Relaxed structures: LaIn3

Films of LaIn3 with (111) faces were cut to different thicknesses. Each has the bulk's composition, and bare surfaces. The in-plane lattice was held at the bulk's, and all atoms relaxed.

The (111) surface of LaIn3 (Pm-3m), 5.4 Å film, relaxed in PBEsol (GPAW):
8
Lattice="6.6464 0 0 -3.3232 5.7559 0 0 0 15.7181" pbc="T T F"
In 0 1.725 6.491
In -1.829 4.893 6.491
In 1.829 4.893 6.491
La 3.323 1.919 6.853
La 0 3.837 8.865
In 1.494 0.863 9.227
In 5.152 0.863 9.227
In 3.323 4.031 9.227

The (111) surface of LaIn3 (Pm-3m), 8.2 Å film, relaxed in PBEsol (GPAW):
12
Lattice="6.6464 0 0 -3.3232 5.7559 0 0 0 18.4362" pbc="T T F"
La 3.323 1.919 6.523
In 0 1.797 6.567
In -1.767 4.857 6.567
In 1.767 4.857 6.567
In 1.662 0.959 9.218
In 4.985 0.959 9.218
La 0 3.837 9.218
In 3.323 3.837 9.218
La 0 0 11.913
In 3.323 0.122 11.869
In 1.767 2.817 11.869
In 4.879 2.817 11.869

The (111) surface of LaIn3 (Pm-3m), 10.9 Å film, relaxed in PBEsol (GPAW):
16
Lattice="6.6464 0 0 -3.3232 5.7559 0 0 0 21.1543" pbc="T T F"
In 0 1.808 6.549
La 3.323 1.919 6.495
In -1.758 4.852 6.549
In 1.758 4.852 6.549
In 1.664 0.961 9.212
In 4.982 0.961 9.212
La 0 3.837 9.245
In 3.323 3.835 9.212
La 0 0 11.909
In 3.323 0.003 11.942
In 1.664 2.877 11.942
In 4.982 2.877 11.942
In 0 2.03 14.605
In -1.565 4.741 14.605
In 1.565 4.741 14.605
La 3.323 1.919 14.659
